Tetragonal PdCu4 from first principles

The starting structure is a calculated one from the Alexandria database (agm003297288).

How was it computed?
r2SCAN: meta-GGA DFT (VASP), gave the structure
PET-OMAD-S: machine-learned potential, relaxed for itself

Computing times, on virtual CPUs of a shared Intel Xeon server
Method | k-points | One run
r2SCAN (VASP) | 12×12×12 | not given
r2SCAN (GPAW) | 12×12×12 | 4.8 min on 8 CPUs
rMS-RPBEl (VASP) | 12×12×12 | not given
PET-OMAD-S | n/a | under 1 s on 1 CPU
One run is the wall time to compute the 5-atom cell from scratch, at fixed geometry with those k-points, plus any analysis of its bands, orbitals and charges, which differs between methods.

The density of states is a broadened average over interpolated bands, and can be 20% or more from the value at the Fermi level itself.

Where are the atoms?
The crystal is tetragonal, I4/m (No. 87), with a = 5.773 Å, c = 3.675 Å. Its sites are Cu 8h (0.196, 0.404, 0); Pd 2a (0, 0, 0).

What is known of its stability?
At 0 K, PET-OMAD-S finds no imaginary vibration in a supercell of 40 atoms.

What does the calculation predict?
Formation energy (eV/atom): r2SCAN gives −0.072, PET-OMAD-S gives −0.074
Volume per atom (Å³): r2SCAN gives 12.25, PET-OMAD-S gives 12.03
Bulk modulus (GPa): PET-OMAD-S gives 159
Density of states within 0.4 eV of E_F (states/eV per atom): r2SCAN gives 0.31

It has no band gap in r2SCAN, and the states at the Fermi level are mainly Cu d and Pd d.